Relaxed structures: TiSi

Biaxial strain was applied to TiSi in the (001) plane. Positive strain is tensile. The atoms and the rest of the lattice relaxed, so that the only stress is the imposed one.

TiSi (Cmmm), -1% biaxial strain in the (001) plane, relaxed in PBE (VASP):
{"group": "Cmmm", "cell": {"a": 3.618, "b": 4.145, "c": 3.842}, "sites": [["Si", "2d", 0, 0, 0.5], ["Ti", "2b", 0, 0.5, 0]]}

TiSi (Cmmm), +1% biaxial strain in the (001) plane, relaxed in PBE (VASP):
{"group": "Cmmm", "cell": {"a": 3.691, "b": 4.228, "c": 3.781}, "sites": [["Si", "2d", 0, 0, 0.5], ["Ti", "2b", 0, 0.5, 0]]}

TiSi (Cmmm), +2% biaxial strain in the (001) plane, relaxed in PBE (VASP):
{"group": "Cmmm", "cell": {"a": 3.728, "b": 4.27, "c": 3.751}, "sites": [["Si", "2d", 0, 0, 0.5], ["Ti", "2b", 0, 0.5, 0]]}

TiSi (Cmmm), +2% biaxial strain in the (001) plane, other dimensions held, relaxed in PBE (VASP):
{"group": "Cmmm", "cell": {"a": 3.728, "b": 4.27, "c": 3.81}, "sites": [["Si", "2d", 0, 0, 0.5], ["Ti", "2b", 0, 0.5, 0]]}
